Relaxed structures: Mg3Zn3Se5Te

In Mg3Zn3Se5Te, every Mg atom was replaced by Be, Hg or Pb. Each began in the structure of Mg3Zn3Se5Te, and the atoms and the lattice relaxed within its symmetry.

Mg3Zn3Se5Te (P3m1), relaxed in r2SCAN+rVV10 (our DFT code):
{"group": "P3m1", "cell": {"a": 4.144, "c": 20.333}, "sites": [["Mg", "1b", "1/3", "2/3", 0.3362], ["Mg", "1b", "1/3", "2/3", 0.6627], ["Mg", "1c", "2/3", "1/3", 0.8321], ["Se", "1b", "1/3", "2/3", 0.463], ["Se", "1b", "1/3", "2/3", 0.789], ["Se", "1c", "2/3", "1/3", 0.294], ["Se", "1c", "2/3", "1/3", 0.6205], ["Se", "1c", "2/3", "1/3", 0.9589], ["Te", "1b", "1/3", "2/3", 0.1256], ["Zn", "1b", "1/3", "2/3", 0.9959], ["Zn", "1c", "2/3", "1/3", 0.1739], ["Zn", "1c", "2/3", "1/3", 0.5001]]}

Mg3Zn3Se5Te (P3m1), relaxed in r2SCAN-L (VASP):
{"group": "P3m1", "cell": {"a": 4.156, "c": 20.379}, "sites": [["Mg", "1b", "1/3", "2/3", 0.3362], ["Mg", "1b", "1/3", "2/3", 0.6628], ["Mg", "1c", "2/3", "1/3", 0.8315], ["Se", "1b", "1/3", "2/3", 0.4626], ["Se", "1b", "1/3", "2/3", 0.7888], ["Se", "1c", "2/3", "1/3", 0.2948], ["Se", "1c", "2/3", "1/3", 0.6213], ["Se", "1c", "2/3", "1/3", 0.9579], ["Te", "1b", "1/3", "2/3", 0.1256], ["Zn", "1b", "1/3", "2/3", 0.9957], ["Zn", "1c", "2/3", "1/3", 0.1742], ["Zn", "1c", "2/3", "1/3", 0.5003]]}

Mg3Zn3Se5Te (P3m1), relaxed in B3PW91 (VASP):
{"group": "P3m1", "cell": {"a": 4.181, "c": 20.478}, "sites": [["Mg", "1b", "1/3", "2/3", 0.3363], ["Mg", "1b", "1/3", "2/3", 0.6628], ["Mg", "1c", "2/3", "1/3", 0.8313], ["Se", "1b", "1/3", "2/3", 0.463], ["Se", "1b", "1/3", "2/3", 0.7889], ["Se", "1c", "2/3", "1/3", 0.2947], ["Se", "1c", "2/3", "1/3", 0.6214], ["Se", "1c", "2/3", "1/3", 0.958], ["Te", "1b", "1/3", "2/3", 0.1256], ["Zn", "1b", "1/3", "2/3", 0.9953], ["Zn", "1c", "2/3", "1/3", 0.174], ["Zn", "1c", "2/3", "1/3", 0.5005]]}

Mg3Zn3Se5Te (P3m1), relaxed in LDA (CP2K):
{"group": "P3m1", "cell": {"a": 4.115, "c": 20.259}, "sites": [["Mg", "1b", "1/3", "2/3", 0.3368], ["Mg", "1b", "1/3", "2/3", 0.6627], ["Mg", "1c", "2/3", "1/3", 0.8333], ["Se", "1b", "1/3", "2/3", 0.4637], ["Se", "1b", "1/3", "2/3", 0.7891], ["Se", "1c", "2/3", "1/3", 0.2926], ["Se", "1c", "2/3", "1/3", 0.6193], ["Se", "1c", "2/3", "1/3", 0.9603], ["Te", "1b", "1/3", "2/3", 0.1253], ["Zn", "1b", "1/3", "2/3", 0.9963], ["Zn", "1c", "2/3", "1/3", 0.173], ["Zn", "1c", "2/3", "1/3", 0.4993]]}

Be3Zn3Se5Te (P3m1), relaxed in r2SCAN (our DFT code):
{"group": "P3m1", "cell": {"a": 3.877, "c": 19.275}, "sites": [["Be", "1b", "1/3", "2/3", 0.3431], ["Be", "1b", "1/3", "2/3", 0.6694], ["Be", "1c", "2/3", "1/3", 0.8219], ["Se", "1b", "1/3", "2/3", 0.4589], ["Se", "1b", "1/3", "2/3", 0.7857], ["Se", "1c", "2/3", "1/3", 0.3076], ["Se", "1c", "2/3", "1/3", 0.6333], ["Se", "1c", "2/3", "1/3", 0.9375], ["Te", "1b", "1/3", "2/3", 0.1204], ["Zn", "1b", "1/3", "2/3", 0.9852], ["Zn", "1c", "2/3", "1/3", 0.182], ["Zn", "1c", "2/3", "1/3", 0.5067]]}

Be3Zn3Se5Te (P3m1), relaxed in r2SCAN+rVV10 (our DFT code):
{"group": "P3m1", "cell": {"a": 3.86, "c": 19.216}, "sites": [["Be", "1b", "1/3", "2/3", 0.3429], ["Be", "1b", "1/3", "2/3", 0.6694], ["Be", "1c", "2/3", "1/3", 0.8218], ["Se", "1b", "1/3", "2/3", 0.4588], ["Se", "1b", "1/3", "2/3", 0.7857], ["Se", "1c", "2/3", "1/3", 0.3076], ["Se", "1c", "2/3", "1/3", 0.6333], ["Se", "1c", "2/3", "1/3", 0.9376], ["Te", "1b", "1/3", "2/3", 0.1203], ["Zn", "1b", "1/3", "2/3", 0.9854], ["Zn", "1c", "2/3", "1/3", 0.1821], ["Zn", "1c", "2/3", "1/3", 0.5068]]}

Be3Zn3Se5Te (P3m1), relaxed in r2SCAN-L (VASP):
{"group": "P3m1", "cell": {"a": 3.884, "c": 19.318}, "sites": [["Be", "1b", "1/3", "2/3", 0.3431], ["Be", "1b", "1/3", "2/3", 0.6696], ["Be", "1c", "2/3", "1/3", 0.8216], ["Se", "1b", "1/3", "2/3", 0.4587], ["Se", "1b", "1/3", "2/3", 0.7855], ["Se", "1c", "2/3", "1/3", 0.3079], ["Se", "1c", "2/3", "1/3", 0.6336], ["Se", "1c", "2/3", "1/3", 0.937], ["Te", "1b", "1/3", "2/3", 0.1204], ["Zn", "1b", "1/3", "2/3", 0.9853], ["Zn", "1c", "2/3", "1/3", 0.1821], ["Zn", "1c", "2/3", "1/3", 0.507]]}

Be3Zn3Se5Te (P3m1), relaxed in B3PW91 (VASP):
{"group": "P3m1", "cell": {"a": 3.888, "c": 19.348}, "sites": [["Be", "1b", "1/3", "2/3", 0.3434], ["Be", "1b", "1/3", "2/3", 0.6699], ["Be", "1c", "2/3", "1/3", 0.8213], ["Se", "1b", "1/3", "2/3", 0.4587], ["Se", "1b", "1/3", "2/3", 0.7855], ["Se", "1c", "2/3", "1/3", 0.3083], ["Se", "1c", "2/3", "1/3", 0.6341], ["Se", "1c", "2/3", "1/3", 0.9365], ["Te", "1b", "1/3", "2/3", 0.1203], ["Zn", "1b", "1/3", "2/3", 0.9846], ["Zn", "1c", "2/3", "1/3", 0.1821], ["Zn", "1c", "2/3", "1/3", 0.507]]}

Hg3Zn3Se5Te (P3m1), relaxed in r2SCAN (our DFT code):
{"group": "P3m1", "cell": {"a": 4.225, "c": 20.987}, "sites": [["Hg", "1b", "1/3", "2/3", 0.3371], ["Hg", "1b", "1/3", "2/3", 0.6631], ["Hg", "1c", "2/3", "1/3", 0.8389], ["Se", "1b", "1/3", "2/3", 0.4635], ["Se", "1b", "1/3", "2/3", 0.7891], ["Se", "1c", "2/3", "1/3", 0.2873], ["Se", "1c", "2/3", "1/3", 0.6139], ["Se", "1c", "2/3", "1/3", 0.9655], ["Te", "1b", "1/3", "2/3", 0.1259], ["Zn", "1b", "1/3", "2/3", 0.9997], ["Zn", "1c", "2/3", "1/3", 0.1709], ["Zn", "1c", "2/3", "1/3", 0.4969]]}

Hg3Zn3Se5Te (P3m1), relaxed in r2SCAN+rVV10 (our DFT code):
{"group": "P3m1", "cell": {"a": 4.198, "c": 20.904}, "sites": [["Hg", "1b", "1/3", "2/3", 0.3374], ["Hg", "1b", "1/3", "2/3", 0.6634], ["Hg", "1c", "2/3", "1/3", 0.8392], ["Se", "1b", "1/3", "2/3", 0.4635], ["Se", "1b", "1/3", "2/3", 0.789], ["Se", "1c", "2/3", "1/3", 0.2872], ["Se", "1c", "2/3", "1/3", 0.6137], ["Se", "1c", "2/3", "1/3", 0.9655], ["Te", "1b", "1/3", "2/3", 0.1256], ["Zn", "1b", "1/3", "2/3", 0.9995], ["Zn", "1c", "2/3", "1/3", 0.1709], ["Zn", "1c", "2/3", "1/3", 0.4968]]}

Hg3Zn3Se5Te (P3m1), relaxed in r2SCAN-L (VASP):
{"group": "P3m1", "cell": {"a": 4.243, "c": 21.219}, "sites": [["Hg", "1b", "1/3", "2/3", 0.3373], ["Hg", "1b", "1/3", "2/3", 0.663], ["Hg", "1c", "2/3", "1/3", 0.8399], ["Se", "1b", "1/3", "2/3", 0.4633], ["Se", "1b", "1/3", "2/3", 0.7888], ["Se", "1c", "2/3", "1/3", 0.286], ["Se", "1c", "2/3", "1/3", 0.6123], ["Se", "1c", "2/3", "1/3", 0.9667], ["Te", "1b", "1/3", "2/3", 0.126], ["Zn", "1b", "1/3", "2/3", 0.0008], ["Zn", "1c", "2/3", "1/3", 0.171], ["Zn", "1c", "2/3", "1/3", 0.4966]]}

Hg3Zn3Se5Te (P3m1), relaxed in B3PW91 (VASP):
{"group": "P3m1", "cell": {"a": 4.255, "c": 21.063}, "sites": [["Hg", "1b", "1/3", "2/3", 0.3367], ["Hg", "1b", "1/3", "2/3", 0.663], ["Hg", "1c", "2/3", "1/3", 0.8379], ["Se", "1b", "1/3", "2/3", 0.4634], ["Se", "1b", "1/3", "2/3", 0.7894], ["Se", "1c", "2/3", "1/3", 0.2881], ["Se", "1c", "2/3", "1/3", 0.6149], ["Se", "1c", "2/3", "1/3", 0.9649], ["Te", "1b", "1/3", "2/3", 0.126], ["Zn", "1b", "1/3", "2/3", 0.9993], ["Zn", "1c", "2/3", "1/3", 0.1709], ["Zn", "1c", "2/3", "1/3", 0.4973]]}

Pb3Zn3Se5Te (P3m1), unstable to distortion according to a learned potential, relaxed in r2SCAN (our DFT code):
{"group": "P3m1", "cell": {"a": 4.169, "c": 24.647}, "sites": [["Pb", "1b", "1/3", "2/3", 0.3294], ["Pb", "1b", "1/3", "2/3", 0.6578], ["Pb", "1c", "2/3", "1/3", 0.8531], ["Se", "1b", "1/3", "2/3", 0.4662], ["Se", "1b", "1/3", "2/3", 0.7906], ["Se", "1c", "2/3", "1/3", 0.2675], ["Se", "1c", "2/3", "1/3", 0.5963], ["Se", "1c", "2/3", "1/3", 0.9893], ["Te", "1b", "1/3", "2/3", 0.1285], ["Zn", "1b", "1/3", "2/3", 0.0162], ["Zn", "1c", "2/3", "1/3", 0.1646], ["Zn", "1c", "2/3", "1/3", 0.4924]]}

Pb3Zn3Se5Te (P3m1), unstable to distortion according to a learned potential, relaxed in r2SCAN+rVV10 (our DFT code):
{"group": "P3m1", "cell": {"a": 4.139, "c": 24.476}, "sites": [["Pb", "1b", "1/3", "2/3", 0.3302], ["Pb", "1b", "1/3", "2/3", 0.6586], ["Pb", "1c", "2/3", "1/3", 0.8536], ["Se", "1b", "1/3", "2/3", 0.4658], ["Se", "1b", "1/3", "2/3", 0.7901], ["Se", "1c", "2/3", "1/3", 0.2674], ["Se", "1c", "2/3", "1/3", 0.5962], ["Se", "1c", "2/3", "1/3", 0.9885], ["Te", "1b", "1/3", "2/3", 0.128], ["Zn", "1b", "1/3", "2/3", 0.016], ["Zn", "1c", "2/3", "1/3", 0.1649], ["Zn", "1c", "2/3", "1/3", 0.4925]]}

Pb3Zn3Se5Te (P3m1), unstable to distortion according to a learned potential, relaxed in r2SCAN-L (VASP):
{"group": "P3m1", "cell": {"a": 4.182, "c": 24.7}, "sites": [["Pb", "1b", "1/3", "2/3", 0.3295], ["Pb", "1b", "1/3", "2/3", 0.658], ["Pb", "1c", "2/3", "1/3", 0.8536], ["Se", "1b", "1/3", "2/3", 0.4657], ["Se", "1b", "1/3", "2/3", 0.7911], ["Se", "1c", "2/3", "1/3", 0.2676], ["Se", "1c", "2/3", "1/3", 0.5963], ["Se", "1c", "2/3", "1/3", 0.9894], ["Te", "1b", "1/3", "2/3", 0.1285], ["Zn", "1b", "1/3", "2/3", 0.0164], ["Zn", "1c", "2/3", "1/3", 0.164], ["Zn", "1c", "2/3", "1/3", 0.4917]]}

Pb3Zn3Se5Te (P3m1), unstable to distortion according to a learned potential, relaxed in B3PW91 (VASP):
{"group": "P3m1", "cell": {"a": 4.208, "c": 24.683}, "sites": [["Pb", "1b", "1/3", "2/3", 0.3292], ["Pb", "1b", "1/3", "2/3", 0.6578], ["Pb", "1c", "2/3", "1/3", 0.8521], ["Se", "1b", "1/3", "2/3", 0.4662], ["Se", "1b", "1/3", "2/3", 0.7908], ["Se", "1c", "2/3", "1/3", 0.2686], ["Se", "1c", "2/3", "1/3", 0.5977], ["Se", "1c", "2/3", "1/3", 0.9885], ["Te", "1b", "1/3", "2/3", 0.1286], ["Zn", "1b", "1/3", "2/3", 0.0155], ["Zn", "1c", "2/3", "1/3", 0.1641], ["Zn", "1c", "2/3", "1/3", 0.4927]]}

Pb3Zn3Se5Te (P3m1), unstable to distortion according to a learned potential, relaxed in LDA (CP2K):
{"group": "P3m1", "cell": {"a": 4.084, "c": 24.063}, "sites": [["Pb", "1b", "1/3", "2/3", 0.3309], ["Pb", "1b", "1/3", "2/3", 0.6593], ["Pb", "1c", "2/3", "1/3", 0.8527], ["Se", "1b", "1/3", "2/3", 0.4658], ["Se", "1b", "1/3", "2/3", 0.7897], ["Se", "1c", "2/3", "1/3", 0.2684], ["Se", "1c", "2/3", "1/3", 0.5973], ["Se", "1c", "2/3", "1/3", 0.9867], ["Te", "1b", "1/3", "2/3", 0.1273], ["Zn", "1b", "1/3", "2/3", 0.0149], ["Zn", "1c", "2/3", "1/3", 0.1655], ["Zn", "1c", "2/3", "1/3", 0.4931]]}
